Relaxed structures: FeCo2

The outermost plane of Co on both faces of a (0001) film of FeCo2 was replaced by Mn, Pd or Pt. The film has 6 atoms in its cell. They relaxed, at the in-plane lattice that an earlier step gave it.

A (0001) film of FeCo2, about 12 Å thick ({111} on the underlying cubic axes), spin-polarized, relaxed in PBE (VASP):
6
Lattice="2.5149 0 0 -1.2575 2.178 0 0 0 23.349" pbc="T T F"
Co 1.257 0.726 6.599
Fe 0 0 8.612
Co 0 1.452 10.671
Co 1.257 0.726 12.678
Fe 0 0 14.737
Co 0 1.452 16.75

A (0001) film of FeCo2, about 12 Å thick ({111} on the underlying cubic axes), with Mn for the outermost Co, spin-polarized, relaxed in PBE (VASP) (doubtful):
6
Lattice="2.5149 0 0 -1.2575 2.178 0 0 0 23.2521" pbc="T T F"
Mn 1.257 0.726 6.612
Fe 0 0 8.538
Co 0 1.452 10.629
Co 1.257 0.726 12.623
Fe 0 0 14.714
Mn 0 1.452 16.64

A (0001) film of FeCo2, about 12 Å thick ({111} on the underlying cubic axes), with Pd for the outermost Co, spin-polarized, relaxed in PBE (VASP):
6
Lattice="2.5149 0 0 -1.2575 2.178 0 0 0 23.2521" pbc="T T F"
Pd 1.257 0.726 6.287
Fe 0 0 8.521
Co 0 1.452 10.634
Co 1.257 0.726 12.618
Fe 0 0 14.731
Pd 0 1.452 16.965

A (0001) film of FeCo2, about 12 Å thick ({111} on the underlying cubic axes), with Pt for the outermost Co, spin-polarized, relaxed in PBE (VASP):
6
Lattice="2.5149 0 0 -1.2575 2.178 0 0 0 23.2521" pbc="T T F"
Pt 1.257 0.726 6.269
Fe 0 0 8.524
Co 0 1.452 10.634
Co 1.257 0.726 12.618
Fe 0 0 14.728
Pt 0 1.452 16.983
